Relaxed structures: Ta2W2MoN5

A uniaxial stress strained Ta2W2MoN5 along [0001]. Positive strain is tensile. The atoms and the rest of the lattice relaxed, so that the only stress is the imposed one.

Ta2W2MoN5 (P3m1), relaxed in LDA (VASP):
{"group": "P3m1", "cell": {"a": 2.872, "c": 14.205}, "sites": [["Mo", "1a", 0, 0, 0.4989], ["N", "1c", "2/3", "1/3", 0.2014], ["N", "1c", "2/3", "1/3", 0.3978], ["N", "1c", "2/3", "1/3", 0.6], ["N", "1c", "2/3", "1/3", 0.802], ["N", "1c", "2/3", "1/3", 0.9985], ["Ta", "1a", 0, 0, 0.1007], ["Ta", "1a", 0, 0, 0.6988], ["W", "1a", 0, 0, 0.302], ["W", "1a", 0, 0, 0.8999]]}

Ta2W2MoN5 (P3m1), relaxed in r2SCAN (our DFT code):
{"group": "P3m1", "cell": {"a": 2.896, "c": 14.329}, "sites": [["Mo", "1a", 0, 0, 0.4989], ["N", "1c", "2/3", "1/3", 0.2013], ["N", "1c", "2/3", "1/3", 0.3962], ["N", "1c", "2/3", "1/3", 0.6008], ["N", "1c", "2/3", "1/3", 0.8024], ["N", "1c", "2/3", "1/3", 0.9987], ["Ta", "1a", 0, 0, 0.1007], ["Ta", "1a", 0, 0, 0.699], ["W", "1a", 0, 0, 0.3018], ["W", "1a", 0, 0, 0.9]]}

Ta2W2MoN5 (P3m1), relaxed in MS-PBEl (VASP):
{"group": "P3m1", "cell": {"a": 2.895, "c": 14.368}, "sites": [["Mo", "1a", 0, 0, 0.4991], ["N", "1c", "2/3", "1/3", 0.2009], ["N", "1c", "2/3", "1/3", 0.3968], ["N", "1c", "2/3", "1/3", 0.6008], ["N", "1c", "2/3", "1/3", 0.8021], ["N", "1c", "2/3", "1/3", 0.9988], ["Ta", "1a", 0, 0, 0.1006], ["Ta", "1a", 0, 0, 0.699], ["W", "1a", 0, 0, 0.3018], ["W", "1a", 0, 0, 0.9]]}

Ta2W2MoN5 (P3m1), relaxed in HSE06 (our DFT code):
{"group": "P3m1", "cell": {"a": 2.885, "c": 14.236}, "sites": [["Mo", "1a", 0, 0, 0.4983], ["N", "1c", "2/3", "1/3", 0.2018], ["N", "1c", "2/3", "1/3", 0.3973], ["N", "1c", "2/3", "1/3", 0.5998], ["N", "1c", "2/3", "1/3", 0.802], ["N", "1c", "2/3", "1/3", 0.9986], ["Ta", "1a", 0, 0, 0.101], ["Ta", "1a", 0, 0, 0.6985], ["W", "1a", 0, 0, 0.3028], ["W", "1a", 0, 0, 0.8999]]}

Ta2W2MoN5 (P3m1), relaxed in AM05 (SIESTA):
{"group": "P3m1", "cell": {"a": 2.879, "c": 14.272}, "sites": [["Mo", "1a", 0, 0, 0.4991], ["N", "1c", "2/3", "1/3", 0.2009], ["N", "1c", "2/3", "1/3", 0.3974], ["N", "1c", "2/3", "1/3", 0.6007], ["N", "1c", "2/3", "1/3", 0.802], ["N", "1c", "2/3", "1/3", 0.9987], ["Ta", "1a", 0, 0, 0.1005], ["Ta", "1a", 0, 0, 0.6989], ["W", "1a", 0, 0, 0.3017], ["W", "1a", 0, 0, 0.8999]]}

Ta2W2MoN5 (P3m1), +0.8% uniaxial strain along [0001], relaxed in PBEsol (our DFT code):
{"group": "P3m1", "cell": {"a": 2.875, "c": 14.381}, "sites": [["Mo", "1a", 0, 0, 0.4992], ["N", "1c", "2/3", "1/3", 0.2011], ["N", "1c", "2/3", "1/3", 0.3968], ["N", "1c", "2/3", "1/3", 0.6008], ["N", "1c", "2/3", "1/3", 0.8025], ["N", "1c", "2/3", "1/3", 0.9984], ["Ta", "1a", 0, 0, 0.1005], ["Ta", "1a", 0, 0, 0.6991], ["W", "1a", 0, 0, 0.3016], ["W", "1a", 0, 0, 0.9]]}

Ta2W2MoN5 (P3m1), +0.8% uniaxial strain along [0001], relaxed in LDA (VASP):
{"group": "P3m1", "cell": {"a": 2.866, "c": 14.319}, "sites": [["Mo", "1a", 0, 0, 0.4991], ["N", "1c", "2/3", "1/3", 0.2011], ["N", "1c", "2/3", "1/3", 0.3975], ["N", "1c", "2/3", "1/3", 0.6004], ["N", "1c", "2/3", "1/3", 0.8023], ["N", "1c", "2/3", "1/3", 0.9984], ["Ta", "1a", 0, 0, 0.1005], ["Ta", "1a", 0, 0, 0.699], ["W", "1a", 0, 0, 0.3017], ["W", "1a", 0, 0, 0.8999]]}

Ta2W2MoN5 (P3m1), +0.8% uniaxial strain along [0001], relaxed in r2SCAN (our DFT code):
{"group": "P3m1", "cell": {"a": 2.889, "c": 14.444}, "sites": [["Mo", "1a", 0, 0, 0.4993], ["N", "1c", "2/3", "1/3", 0.201], ["N", "1c", "2/3", "1/3", 0.3957], ["N", "1c", "2/3", "1/3", 0.6014], ["N", "1c", "2/3", "1/3", 0.8027], ["N", "1c", "2/3", "1/3", 0.9986], ["Ta", "1a", 0, 0, 0.1006], ["Ta", "1a", 0, 0, 0.6993], ["W", "1a", 0, 0, 0.3014], ["W", "1a", 0, 0, 0.9001]]}

Ta2W2MoN5 (P3m1), +0.8% uniaxial strain along [0001], relaxed in MS-PBEl (VASP):
{"group": "P3m1", "cell": {"a": 2.888, "c": 14.484}, "sites": [["Mo", "1a", 0, 0, 0.4995], ["N", "1c", "2/3", "1/3", 0.2005], ["N", "1c", "2/3", "1/3", 0.3964], ["N", "1c", "2/3", "1/3", 0.6014], ["N", "1c", "2/3", "1/3", 0.8024], ["N", "1c", "2/3", "1/3", 0.9987], ["Ta", "1a", 0, 0, 0.1005], ["Ta", "1a", 0, 0, 0.6993], ["W", "1a", 0, 0, 0.3014], ["W", "1a", 0, 0, 0.9]]}

Ta2W2MoN5 (P3m1), +0.8% uniaxial strain along [0001], relaxed in HSE06 (our DFT code):
{"group": "P3m1", "cell": {"a": 2.878, "c": 14.352}, "sites": [["Mo", "1a", 0, 0, 0.4988], ["N", "1c", "2/3", "1/3", 0.2015], ["N", "1c", "2/3", "1/3", 0.3969], ["N", "1c", "2/3", "1/3", 0.6002], ["N", "1c", "2/3", "1/3", 0.8023], ["N", "1c", "2/3", "1/3", 0.9985], ["Ta", "1a", 0, 0, 0.1008], ["Ta", "1a", 0, 0, 0.6988], ["W", "1a", 0, 0, 0.3023], ["W", "1a", 0, 0, 0.9]]}

Ta2W2MoN5 (P3m1), +0.8% uniaxial strain along [0001], relaxed in AM05 (SIESTA):
{"group": "P3m1", "cell": {"a": 2.872, "c": 14.385}, "sites": [["Mo", "1a", 0, 0, 0.4993], ["N", "1c", "2/3", "1/3", 0.2007], ["N", "1c", "2/3", "1/3", 0.397], ["N", "1c", "2/3", "1/3", 0.601], ["N", "1c", "2/3", "1/3", 0.8023], ["N", "1c", "2/3", "1/3", 0.9987], ["Ta", "1a", 0, 0, 0.1005], ["Ta", "1a", 0, 0, 0.6992], ["W", "1a", 0, 0, 0.3014], ["W", "1a", 0, 0, 0.9]]}

Ta2W2MoN5 (P3m1), +1.6% uniaxial strain along [0001], relaxed in PBEsol (our DFT code):
{"group": "P3m1", "cell": {"a": 2.87, "c": 14.495}, "sites": [["Mo", "1a", 0, 0, 0.4994], ["N", "1c", "2/3", "1/3", 0.2009], ["N", "1c", "2/3", "1/3", 0.3964], ["N", "1c", "2/3", "1/3", 0.6011], ["N", "1c", "2/3", "1/3", 0.8028], ["N", "1c", "2/3", "1/3", 0.9983], ["Ta", "1a", 0, 0, 0.1005], ["Ta", "1a", 0, 0, 0.6993], ["W", "1a", 0, 0, 0.3013], ["W", "1a", 0, 0, 0.9]]}

Ta2W2MoN5 (P3m1), +1.6% uniaxial strain along [0001], relaxed in r2SCAN (our DFT code):
{"group": "P3m1", "cell": {"a": 2.883, "c": 14.559}, "sites": [["Mo", "1a", 0, 0, 0.4997], ["N", "1c", "2/3", "1/3", 0.2005], ["N", "1c", "2/3", "1/3", 0.395], ["N", "1c", "2/3", "1/3", 0.6021], ["N", "1c", "2/3", "1/3", 0.8031], ["N", "1c", "2/3", "1/3", 0.9985], ["Ta", "1a", 0, 0, 0.1004], ["Ta", "1a", 0, 0, 0.6997], ["W", "1a", 0, 0, 0.3009], ["W", "1a", 0, 0, 0.9002]]}

Ta2W2MoN5 (P3m1), +1.6% uniaxial strain along [0001], relaxed in HSE06 (our DFT code):
{"group": "P3m1", "cell": {"a": 2.871, "c": 14.465}, "sites": [["Mo", "1a", 0, 0, 0.4994], ["N", "1c", "2/3", "1/3", 0.201], ["N", "1c", "2/3", "1/3", 0.3963], ["N", "1c", "2/3", "1/3", 0.6008], ["N", "1c", "2/3", "1/3", 0.8026], ["N", "1c", "2/3", "1/3", 0.9983], ["Ta", "1a", 0, 0, 0.1005], ["Ta", "1a", 0, 0, 0.6992], ["W", "1a", 0, 0, 0.3018], ["W", "1a", 0, 0, 0.9]]}

Ta2W2MoN5 (P3m1), +2.4% uniaxial strain along [0001], relaxed in PBEsol (our DFT code):
{"group": "P3m1", "cell": {"a": 2.864, "c": 14.609}, "sites": [["Mo", "1a", 0, 0, 0.4996], ["N", "1c", "2/3", "1/3", 0.2008], ["N", "1c", "2/3", "1/3", 0.3959], ["N", "1c", "2/3", "1/3", 0.6013], ["N", "1c", "2/3", "1/3", 0.8031], ["N", "1c", "2/3", "1/3", 0.9983], ["Ta", "1a", 0, 0, 0.1004], ["Ta", "1a", 0, 0, 0.6995], ["W", "1a", 0, 0, 0.3011], ["W", "1a", 0, 0, 0.9001]]}

Ta2W2MoN5 (P3m1), +2.4% uniaxial strain along [0001], relaxed in r2SCAN (our DFT code):
{"group": "P3m1", "cell": {"a": 2.878, "c": 14.673}, "sites": [["Mo", "1a", 0, 0, 0.5], ["N", "1c", "2/3", "1/3", 0.2003], ["N", "1c", "2/3", "1/3", 0.3941], ["N", "1c", "2/3", "1/3", 0.6025], ["N", "1c", "2/3", "1/3", 0.8035], ["N", "1c", "2/3", "1/3", 0.9985], ["Ta", "1a", 0, 0, 0.1003], ["Ta", "1a", 0, 0, 0.6999], ["W", "1a", 0, 0, 0.3005], ["W", "1a", 0, 0, 0.9003]]}

Ta2W2MoN5 (P3m1), +2.4% uniaxial strain along [0001], relaxed in HSE06 (our DFT code):
{"group": "P3m1", "cell": {"a": 2.867, "c": 14.579}, "sites": [["Mo", "1a", 0, 0, 0.4997], ["N", "1c", "2/3", "1/3", 0.201], ["N", "1c", "2/3", "1/3", 0.3955], ["N", "1c", "2/3", "1/3", 0.6011], ["N", "1c", "2/3", "1/3", 0.8028], ["N", "1c", "2/3", "1/3", 0.9983], ["Ta", "1a", 0, 0, 0.1005], ["Ta", "1a", 0, 0, 0.6994], ["W", "1a", 0, 0, 0.3015], ["W", "1a", 0, 0, 0.9001]]}

Ta2W2MoN5 (P3m1), +2.4% uniaxial strain along [0001], other dimensions held, relaxed in PBEsol (our DFT code):
{"group": "P3m1", "cell": {"a": 2.882, "c": 14.609}, "sites": [["Mo", "1a", 0, 0, 0.4995], ["N", "1c", "2/3", "1/3", 0.2007], ["N", "1c", "2/3", "1/3", 0.3957], ["N", "1c", "2/3", "1/3", 0.6015], ["N", "1c", "2/3", "1/3", 0.8032], ["N", "1c", "2/3", "1/3", 0.9984], ["Ta", "1a", 0, 0, 0.1004], ["Ta", "1a", 0, 0, 0.6994], ["W", "1a", 0, 0, 0.3011], ["W", "1a", 0, 0, 0.9001]]}

Ta2W2MoN5 (P3m1), +2.4% uniaxial strain along [0001], other dimensions held, relaxed in r2SCAN (our DFT code):
{"group": "P3m1", "cell": {"a": 2.896, "c": 14.673}, "sites": [["Mo", "1a", 0, 0, 0.5], ["N", "1c", "2/3", "1/3", 0.2003], ["N", "1c", "2/3", "1/3", 0.394], ["N", "1c", "2/3", "1/3", 0.6027], ["N", "1c", "2/3", "1/3", 0.8035], ["N", "1c", "2/3", "1/3", 0.9985], ["Ta", "1a", 0, 0, 0.1003], ["Ta", "1a", 0, 0, 0.6999], ["W", "1a", 0, 0, 0.3006], ["W", "1a", 0, 0, 0.9003]]}

Ta2W2MoN5 (P3m1), +2.4% uniaxial strain along [0001], other dimensions held, relaxed in HSE06 (our DFT code):
{"group": "P3m1", "cell": {"a": 2.885, "c": 14.579}, "sites": [["Mo", "1a", 0, 0, 0.4997], ["N", "1c", "2/3", "1/3", 0.2009], ["N", "1c", "2/3", "1/3", 0.3953], ["N", "1c", "2/3", "1/3", 0.6013], ["N", "1c", "2/3", "1/3", 0.8029], ["N", "1c", "2/3", "1/3", 0.9983], ["Ta", "1a", 0, 0, 0.1005], ["Ta", "1a", 0, 0, 0.6994], ["W", "1a", 0, 0, 0.3015], ["W", "1a", 0, 0, 0.9001]]}
